Crystal record: Ti2Pt2GeSi (R3m)

The starting structure is that of TiPtGe (F-43m), with 1/2 of the Ge replaced by Si in one ordered arrangement.

The geometry is from PBE (GPAW, 550 eV cutoff) under symmetry constraints. Single-point runs followed with rSCAN (VASP). Values from the machine-learned potential MACE-MPA-0 follow a separate relaxation.

Computing times, on virtual CPUs of a shared server
Method | k-points | One run
PBE (GPAW) | 7×7×7 | 4.5 min on 2 CPUs
rSCAN (VASP) | 7×7×7 | not given
MACE-MPA-0 | n/a | under 1 s on 1 CPU
One run is the wall time to compute the 6-atom cell from scratch, at fixed geometry with those k-points, plus any analysis of its bands, orbitals and charges, which differs between methods.

Spin-orbit coupling is left out of the properties listed below, though the crystal holds Pt.

The crystal is trigonal (R3m). Its primitive cell in extended XYZ format, in Å:
6
Lattice="2.1008 -1.2129 -6.8689 -2.1008 -1.2129 -6.8689 0 2.4258 -6.8689" pbc="T T T"
Si 0 0 -5.155
Ti 0 0 -20.599
Ti 0 0 -10.311
Ge 0 0 -15.447
Pt 0 0 -2.618
Pt 0 0 -12.842

Property | Method and value
Band gap (eV) | PBE gives 0.87, rSCAN gives 1.06
Formation energy (eV/atom) | PBE gives −0.889, MACE-MPA-0 gives −0.902
Volume per atom (Å³) | PBE gives 17.50, MACE-MPA-0 gives 17.54
Bulk modulus (GPa) | MACE-MPA-0 gives 169
Harmonic-mean electron mass (m_e) | PBE gives 0.561
Harmonic-mean hole mass (m_e) | PBE gives 0.70

In PBE the gap is indirect; the valence edge is mainly Ti d; the conduction edge is mainly Ti d.

At 0 K, MACE-MPA-0 finds no imaginary vibration in a supercell of 48 atoms.